Relaxed structures: RbNdO2

Films of RbNdO2 with (11-20) faces were cut to different thicknesses. Each has the bulk's composition, and bare surfaces. The in-plane lattice was held at the bulk's, and all atoms relaxed.

RbNdO2 (R-3m), spin-polarized, relaxed in r2SCAN (VASP):
{"group": "R-3m", "cell": {"a": 3.635, "c": 19.533}, "sites": [["Nd", "3b", 0, 0, 0.5], ["O", "6c", 0, 0, 0.2265], ["Rb", "3a", 0, 0, 0]]}

RbNdO2 (R-3m), spin-polarized, relaxed in mBEEF (VASP):
{"group": "R-3m", "cell": {"a": 3.643, "c": 19.644}, "sites": [["Nd", "3b", 0, 0, 0.5], ["O", "6c", 0, 0, 0.2258], ["Rb", "3a", 0, 0, 0]]}

RbNdO2 (R-3m), spin-polarized, relaxed in MS-B86bl (VASP):
{"group": "R-3m", "cell": {"a": 3.659, "c": 19.835}, "sites": [["Nd", "3b", 0, 0, 0.5], ["O", "6c", 0, 0, 0.2256], ["Rb", "3a", 0, 0, 0]]}

The (11-20) surface of RbNdO2 (R-3m), 3.6 Å film, spin-polarized, relaxed in PBEsol (VASP):
8
Lattice="6.7798 0 0 -1.8918 5.9076 0 0 0 14.7907" pbc="T T F"
Rb -0.946 2.954 6.287
Nd 3.39 0 6.759
O 1.623 1.414 6.801
O 3.265 4.494 6.801
O 4.211 1.54 7.989
Nd 2.444 2.954 8.032
O 0.677 4.368 7.989
Rb 0 0 8.503

The (11-20) surface of RbNdO2 (R-3m), 3.6 Å film, spin-polarized, relaxed in r2SCAN (VASP):
8
Lattice="6.8412 -0.0129 0 -1.9202 5.9961 0 0 0 14.7907" pbc="T T F"
Rb -0.96 2.998 6.293
Nd 3.421 -0.006 6.778
O 1.627 1.436 6.782
O 3.294 4.547 6.782
O 4.254 1.549 8.009
Nd 2.461 2.992 8.013
O 0.667 4.434 8.009
Rb 0 0 8.498

The (11-20) surface of RbNdO2 (R-3m), 3.6 Å film, spin-polarized, relaxed in MS-B86bl (VASP):
8
Lattice="6.9404 0.0057 0 -1.9317 6.0321 0 0 0 14.7907" pbc="T T F"
Rb -0.966 3.016 6.259
Nd 3.47 0.003 6.8
O 1.671 1.464 6.771
O 3.338 4.574 6.771
O 4.304 1.558 8.02
Nd 2.504 3.019 7.991
O 0.705 4.48 8.02
Rb 0 0 8.531
